Relaxed structures: AlBN2

The outermost plane of Al on both faces of a (11-20) film of AlBN2 was replaced by Sc, As or Sb. The film has 20 atoms in its cell. They relaxed, at the in-plane lattice that an earlier step gave it.

A (11-20) film of AlBN2, about 7 Å thick ({110} on the underlying cubic axes), relaxed in PBEsol (Quantum ESPRESSO):
20
Lattice="4.9521 0 0 -1.6365 4.6512 0 0 0 18.6935" pbc="T T F"
N 3.878 0.498 6.359
Al -0.775 2.265 6.515
N 0.834 3.057 6.785
B 1.037 4.533 6.899
Al 0 0.013 7.816
N 3.126 2.859 7.87
N 1.774 0.645 7.958
B 1.679 2.389 7.965
B 2.556 0.027 9.347
N 4.009 0.527 9.347
Al -0.824 2.357 9.347
N 0.982 2.942 9.347
N 1.774 0.645 10.736
B 1.679 2.389 10.728
N 3.126 2.859 10.823
Al 0 0.013 10.878
B 1.037 4.533 11.795
N 0.834 3.057 11.909
Al -0.775 2.265 12.178
N 3.878 0.498 12.334

A (11-20) film of AlBN2, about 7 Å thick ({110} on the underlying cubic axes), with Sc for the outermost Al, relaxed in PBEsol (Quantum ESPRESSO):
20
Lattice="4.9521 0 0 -1.6365 4.6512 0 0 0 18.973" pbc="T T F"
Sc 3.975 2.438 6.253
N 3.872 0.452 6.487
N 0.853 3.002 6.931
B 1.052 4.478 7.062
Al 0.008 0.052 7.966
N 3.167 2.858 8.022
N 1.808 0.609 8.109
B 1.721 2.382 8.118
B 2.579 0.007 9.486
N 4.021 0.532 9.486
Al -0.793 2.365 9.486
N 1.015 2.927 9.486
N 1.808 0.609 10.864
B 1.721 2.382 10.855
Al 0.008 0.052 11.007
N 3.167 2.858 10.951
B 1.052 4.478 11.91
N 0.853 3.002 12.042
N 3.872 0.452 12.486
Sc 3.975 2.438 12.72

A (11-20) film of AlBN2, about 7 Å thick ({110} on the underlying cubic axes), with As for the outermost Al, relaxed in PBEsol (Quantum ESPRESSO):
20
Lattice="4.9521 0 0 -1.6365 4.6512 0 0 0 18.973" pbc="T T F"
As 4.045 2.395 6.318
N 3.876 0.507 6.545
N 0.854 3.006 6.948
B 1.035 4.523 7.063
Al 0.007 0.027 7.959
N 3.161 2.845 8.002
N 1.784 0.624 8.108
B 1.692 2.367 8.11
B 2.573 0.012 9.486
N 4.02 0.515 9.486
Al -0.789 2.342 9.486
N 1.023 2.919 9.486
N 1.784 0.624 10.865
B 1.692 2.367 10.863
Al 0.007 0.027 11.014
N 3.161 2.845 10.971
B 1.035 4.523 11.91
N 0.854 3.006 12.025
N 3.876 0.507 12.428
As 4.045 2.395 12.655

A (11-20) film of AlBN2, about 7 Å thick ({110} on the underlying cubic axes), with Sb for the outermost Al, relaxed in PBEsol (Quantum ESPRESSO):
20
Lattice="4.9521 0 0 -1.6365 4.6512 0 0 0 18.973" pbc="T T F"
Sb 3.986 2.448 6.117
N 3.883 0.443 6.511
N 0.894 3.003 6.932
B 1.053 4.493 7.061
Al 0.004 0.044 7.971
N 3.153 2.861 8.013
N 1.795 0.61 8.106
B 1.699 2.374 8.119
B 2.57 0.013 9.486
N 4.013 0.532 9.486
Al -0.796 2.357 9.486
N 1.015 2.918 9.486
N 1.795 0.61 10.867
B 1.699 2.374 10.854
Al 0.004 0.044 11.002
N 3.153 2.861 10.96
B 1.053 4.493 11.912
N 0.894 3.003 12.041
N 3.883 0.443 12.462
Sb 3.986 2.448 12.856
